Relaxed structures: Cu2ZnSnSe4

In Cu2ZnSnSe4, every Zn atom was replaced by Fe, Cd or Hg. Each began in the structure of Cu2ZnSnSe4, and the atoms and the lattice relaxed within its symmetry.

Cu2ZnSnSe4 (I-42m), relaxed in LDA (SIESTA):
{"group": "I-42m", "cell": {"a": 5.645, "c": 11.213}, "sites": [["Cu", "4d", 0, 0.5, 0.25], ["Se", "8i", 0.2367, 0.2367, 0.863], ["Sn", "2b", 0, 0, 0.5], ["Zn", "2a", 0, 0, 0]]}

Cu2FeSnSe4 (I-42m), spin-polarized, relaxed in PBE (GPAW):
{"group": "I-42m", "cell": {"a": 5.778, "c": 11.332}, "sites": [["Cu", "4d", 0, 0.5, 0.25], ["Fe", "2a", 0, 0, 0], ["Se", "8i", 0.2313, 0.2313, 0.8666], ["Sn", "2b", 0, 0, 0.5]]}

Cu2FeSnSe4 (I-42m), spin-polarized, relaxed in LDA (SIESTA):
{"group": "I-42m", "cell": {"a": 5.675, "c": 10.912}, "sites": [["Cu", "4d", 0, 0.5, 0.25], ["Fe", "2a", 0, 0, 0], ["Se", "8i", 0.2238, 0.2238, 0.864], ["Sn", "2b", 0, 0, 0.5]]}

Cu2CdSnSe4 (I-42m), relaxed in PBE (GPAW):
{"group": "I-42m", "cell": {"a": 5.916, "c": 11.609}, "sites": [["Cd", "2a", 0, 0, 0], ["Cu", "4d", 0, 0.5, 0.25], ["Se", "8i", 0.245, 0.245, 0.3595], ["Sn", "2b", 0, 0, 0.5]]}

Cu2CdSnSe4 (I-42m), relaxed in LDA (SIESTA):
{"group": "I-42m", "cell": {"a": 5.794, "c": 11.234}, "sites": [["Cd", "2a", 0, 0, 0], ["Cu", "4d", 0, 0.5, 0.25], ["Se", "8i", 0.249, 0.249, 0.3567], ["Sn", "2b", 0, 0, 0.5]]}

Cu2HgSnSe4 (I-42m), relaxed in PBE (GPAW):
{"group": "I-42m", "cell": {"a": 5.942, "c": 11.622}, "sites": [["Cu", "4d", 0, 0.5, 0.25], ["Hg", "2a", 0, 0, 0], ["Se", "8i", 0.2427, 0.2427, 0.3579], ["Sn", "2b", 0, 0, 0.5]]}

Cu2HgSnSe4 (I-42m), relaxed in LDA (SIESTA):
{"group": "I-42m", "cell": {"a": 5.794, "c": 11.275}, "sites": [["Cu", "4d", 0, 0.5, 0.25], ["Hg", "2a", 0, 0, 0], ["Se", "8i", 0.2478, 0.2478, 0.3558], ["Sn", "2b", 0, 0, 0.5]]}

Cu2CdSnSe4 (I-42m), held on the lattice of Cu2ZnSnSe4, relaxed in PBE (GPAW):
{"group": "I-42m", "cell": {"a": 5.766, "c": 11.537}, "sites": [["Cd", "2a", 0, 0, 0], ["Cu", "4d", 0, 0.5, 0.25], ["Se", "8i", 0.246, 0.246, 0.3593], ["Sn", "2b", 0, 0, 0.5]]}

Cu2CdSnSe4 (I-42m), held on the lattice of Cu2ZnSnSe4, relaxed in LDA (SIESTA):
{"group": "I-42m", "cell": {"a": 5.645, "c": 11.216}, "sites": [["Cd", "2a", 0, 0, 0], ["Cu", "4d", 0, 0.5, 0.25], ["Se", "8i", 0.2496, 0.2496, 0.3571], ["Sn", "2b", 0, 0, 0.5]]}
